Relaxed structures: Hg2ZnTe3

In Hg2ZnTe3, one Hg atom in 8 (site 1 of 2) was replaced by Li, In or Sb. All runs used one cell of 24 atoms, in which the atoms and the lattice relaxed.

Hg2ZnTe3 (P3m1), relaxed in r2SCAN:
{"group": "P3m1", "cell": {"a": 4.536, "c": 11.149}, "sites": [["Hg", "1a", 0, 0, 0.9908], ["Hg", "1b", "1/3", "2/3", 0.3377], ["Te", "1a", 0, 0, 0.7369], ["Te", "1b", "1/3", "2/3", 0.0851], ["Te", "1c", "2/3", "1/3", 0.4311], ["Zn", "1c", "2/3", "1/3", 0.6683]]}

Hg2ZnTe3 (P3m1), relaxed in r2SCAN+rVV10:
{"group": "P3m1", "cell": {"a": 4.505, "c": 11.078}, "sites": [["Hg", "1a", 0, 0, 0.3376], ["Hg", "1c", "2/3", "1/3", 0.9905], ["Te", "1a", 0, 0, 0.0852], ["Te", "1b", "1/3", "2/3", 0.4313], ["Te", "1c", "2/3", "1/3", 0.7367], ["Zn", "1b", "1/3", "2/3", 0.6688]]}

Li substituting for Hg (site 1 of 2) in Hg2ZnTe3 (P3m1), 1 in 8, relaxed in r2SCAN:
{"group": "P3m1", "cell": {"a": 8.968, "c": 11.16}, "sites": [["Hg", "1c", "2/3", "1/3", 0.33], ["Hg", "3d", 0.0136, 0.5068, 0.9962], ["Hg", "3d", 0.1672, 0.3344, 0.3318], ["Li", "1a", 0, 0, 0.9827], ["Te", "1a", 0, 0, 0.7415], ["Te", "1b", "1/3", "2/3", 0.4323], ["Te", "1c", "2/3", "1/3", 0.0813], ["Te", "3d", 0.1579, 0.3158, 0.0837], ["Te", "3d", 0.3344, 0.1672, 0.4319], ["Te", "3d", 0.5001, 0.0003, 0.74], ["Zn", "1b", "1/3", "2/3", 0.6709], ["Zn", "3d", 0.3283, 0.1641, 0.6702]]}

Li substituting for Hg (site 1 of 2) in Hg2ZnTe3 (P3m1), 1 in 8, relaxed in PBEsol:
{"group": "P3m1", "cell": {"a": 8.887, "c": 11.052}, "sites": [["Hg", "1c", "2/3", "1/3", 0.3299], ["Hg", "3d", 0.0133, 0.5066, 0.9965], ["Hg", "3d", 0.167, 0.334, 0.3321], ["Li", "1a", 0, 0, 0.9815], ["Te", "1a", 0, 0, 0.741], ["Te", "1b", "1/3", "2/3", 0.4317], ["Te", "1c", "2/3", "1/3", 0.0808], ["Te", "3d", 0.1572, 0.3143, 0.0835], ["Te", "3d", 0.3346, 0.1673, 0.4318], ["Te", "3d", 0.5001, 0.0002, 0.7404], ["Zn", "1b", "1/3", "2/3", 0.6707], ["Zn", "3d", 0.329, 0.1645, 0.6704]]}

Li substituting for Hg (site 1 of 2) in Hg2ZnTe3 (P3m1), 1 in 8, relaxed in r2SCAN+rVV10:
{"group": "P3m1", "cell": {"a": 8.903, "c": 11.093}, "sites": [["Hg", "1c", "2/3", "1/3", 0.3284], ["Hg", "3d", 0.0148, 0.5074, 0.9964], ["Hg", "3d", 0.167, 0.3341, 0.3318], ["Li", "1a", 0, 0, 0.9814], ["Te", "1a", 0, 0, 0.7416], ["Te", "1b", "1/3", "2/3", 0.4322], ["Te", "1c", "2/3", "1/3", 0.0801], ["Te", "3d", 0.1569, 0.3138, 0.0836], ["Te", "3d", 0.3349, 0.1675, 0.4323], ["Te", "3d", 0.5001, 0.0002, 0.7403], ["Zn", "1b", "1/3", "2/3", 0.6709], ["Zn", "3d", 0.3288, 0.1644, 0.6707]]}

In substituting for Hg (site 1 of 2) in Hg2ZnTe3 (P3m1), 1 in 8, relaxed in r2SCAN:
{"group": "P3m1", "cell": {"a": 9.128, "c": 11.178}, "sites": [["Hg", "1c", "2/3", "1/3", 0.3492], ["Hg", "3d", 0.1664, 0.3328, 0.3389], ["Hg", "3d", 0.5057, 0.0115, 0.9856], ["In", "1a", 0, 0, 0.9989], ["Te", "1a", 0, 0, 0.741], ["Te", "1b", "1/3", "2/3", 0.4283], ["Te", "1c", "2/3", "1/3", 0.0922], ["Te", "3d", 0.0004, 0.5002, 0.7332], ["Te", "3d", 0.1687, 0.3375, 0.0825], ["Te", "3d", 0.3304, 0.1652, 0.4324], ["Zn", "1b", "1/3", "2/3", 0.6658], ["Zn", "3d", 0.3351, 0.1676, 0.6689]]}

In substituting for Hg (site 1 of 2) in Hg2ZnTe3 (P3m1), 1 in 8, relaxed in PBEsol:
{"group": "P3m1", "cell": {"a": 9.048, "c": 11.052}, "sites": [["Hg", "1c", "2/3", "1/3", 0.3463], ["Hg", "3d", 0.1662, 0.3324, 0.3396], ["Hg", "3d", 0.5048, 0.0096, 0.9857], ["In", "1a", 0, 0, 0.9984], ["Te", "1a", 0, 0, 0.7393], ["Te", "1b", "1/3", "2/3", 0.4285], ["Te", "1c", "2/3", "1/3", 0.0904], ["Te", "3d", 0.0005, 0.5003, 0.7329], ["Te", "3d", 0.1695, 0.3391, 0.0833], ["Te", "3d", 0.3314, 0.1657, 0.4322], ["Zn", "1b", "1/3", "2/3", 0.6668], ["Zn", "3d", 0.335, 0.1675, 0.6698]]}

In substituting for Hg (site 1 of 2) in Hg2ZnTe3 (P3m1), 1 in 8, relaxed in r2SCAN+rVV10:
{"group": "P3m1", "cell": {"a": 9.055, "c": 11.112}, "sites": [["Hg", "1c", "2/3", "1/3", 0.3526], ["Hg", "3d", 0.1669, 0.3337, 0.3371], ["Hg", "3d", 0.507, 0.014, 0.9842], ["In", "1a", 0, 0, 0.0004], ["Te", "1a", 0, 0, 0.7421], ["Te", "1b", "1/3", "2/3", 0.4294], ["Te", "1c", "2/3", "1/3", 0.0952], ["Te", "3d", 0, 0.5, 0.7324], ["Te", "3d", 0.1699, 0.3398, 0.0821], ["Te", "3d", 0.3288, 0.1644, 0.4328], ["Zn", "1b", "1/3", "2/3", 0.6669], ["Zn", "3d", 0.3337, 0.1669, 0.6693]]}

Sb substituting for Hg (site 1 of 2) in Hg2ZnTe3 (P3m1), 1 in 8, relaxed in r2SCAN:
{"group": "P3m1", "cell": {"a": 9.053, "c": 11.481}, "sites": [["Hg", "1c", "2/3", "1/3", 0.312], ["Hg", "3d", 0.0054, 0.5027, 0.9819], ["Hg", "3d", 0.1643, 0.3287, 0.3549], ["Sb", "1a", 0, 0, 0.0057], ["Te", "1a", 0, 0, 0.7105], ["Te", "1b", "1/3", "2/3", 0.4391], ["Te", "1c", "2/3", "1/3", 0.0718], ["Te", "3d", 0.1711, 0.3422, 0.1007], ["Te", "3d", 0.3477, 0.1739, 0.4298], ["Te", "3d", 0.5001, 0.0002, 0.7354], ["Zn", "1b", "1/3", "2/3", 0.6688], ["Zn", "3d", 0.3337, 0.1669, 0.6614]]}

Sb substituting for Hg (site 1 of 2) in Hg2ZnTe3 (P3m1), 1 in 8, relaxed in PBEsol:
{"group": "P3m1", "cell": {"a": 9.012, "c": 11.279}, "sites": [["Hg", "1c", "2/3", "1/3", 0.3233], ["Hg", "3d", 0.1656, 0.3313, 0.3508], ["Hg", "3d", 0.5001, 0.0002, 0.9836], ["Sb", "1a", 0, 0, 0.9983], ["Te", "1a", 0, 0, 0.7128], ["Te", "1b", "1/3", "2/3", 0.4375], ["Te", "1c", "2/3", "1/3", 0.0777], ["Te", "3d", 0.1722, 0.3445, 0.0965], ["Te", "3d", 0.3424, 0.1712, 0.43], ["Te", "3d", 0.5001, 0.0002, 0.7351], ["Zn", "1b", "1/3", "2/3", 0.6704], ["Zn", "3d", 0.3358, 0.1679, 0.6639]]}

Sb substituting for Hg (site 1 of 2) in Hg2ZnTe3 (P3m1), 1 in 8, relaxed in r2SCAN+rVV10:
{"group": "P3m1", "cell": {"a": 8.982, "c": 11.417}, "sites": [["Hg", "1c", "2/3", "1/3", 0.3072], ["Hg", "3d", 0.0085, 0.5042, 0.9819], ["Hg", "3d", 0.1636, 0.3271, 0.3562], ["Sb", "1a", 0, 0, 0.0045], ["Te", "1a", 0, 0, 0.7089], ["Te", "1b", "1/3", "2/3", 0.4387], ["Te", "1c", "2/3", "1/3", 0.0681], ["Te", "3d", 0.0002, 0.5001, 0.7357], ["Te", "3d", 0.1712, 0.3423, 0.1023], ["Te", "3d", 0.3504, 0.1752, 0.4301], ["Zn", "1b", "1/3", "2/3", 0.6682], ["Zn", "3d", 0.3348, 0.1674, 0.662]]}
